Crystal record: CrSeO6 (P4mm)

CrSeO6 was derived from WMoO6 (P4mm; itself made from WO3 by substitution) by replacing W by Cr, then replacing Mo by Se.

Method
We optimised the atoms and lattice with plane-wave PBEsol in VASP, keeping the symmetry. For comparison we relaxed it with the machine-learned potential PET-OMat-S.

Computing times, on virtual CPUs of a shared server
Method | k-points | One run
PBEsol (VASP) | 8×8×10 | 3.7 min on 2 CPUs
PET-OMat-S | n/a | under 1 s on 1 CPU
One run is the wall time to compute the 8-atom cell from scratch, at fixed geometry with those k-points, plus any analysis of its bands, orbitals and charges, which differs between methods.

A machine-learned potential finds that this structure, once disturbed, distorts and gains at least 252 meV per atom. The properties listed below are for a state with no moment on Cr. The density of states is a broadened average over interpolated bands, and can be 20% or more from the value at the Fermi level itself.

Structure
The crystal is tetragonal (P4mm). Its primitive cell in extended XYZ format, in Å:
8
Lattice="4.8606 0 0 0 4.8606 0 0 0 4.6111" pbc="T T T"
O 2.43 2.43 2.51
O 0 0 2.012
O 1.232 3.628 0.032
O 1.232 1.232 0.032
O 3.628 1.232 0.032
O 3.628 3.628 0.032
Se 2.43 2.43 4.123
Cr 0 0 0.448

Stability
At 0 K, PET-OMat-S finds it unstable, with imaginary vibration at the zone centre (down to 163i cm⁻¹).

Properties
Property | Method and value
Formation energy (eV/atom) | PBEsol gives −0.790
Volume per atom (Å³) | PBEsol gives 13.62, PET-OMat-S gives 15.17
Density of states at E_F (states/eV per atom) | PBEsol gives 0.26

It has no band gap in PBEsol, and the states at the Fermi level are mainly O p and Cr d.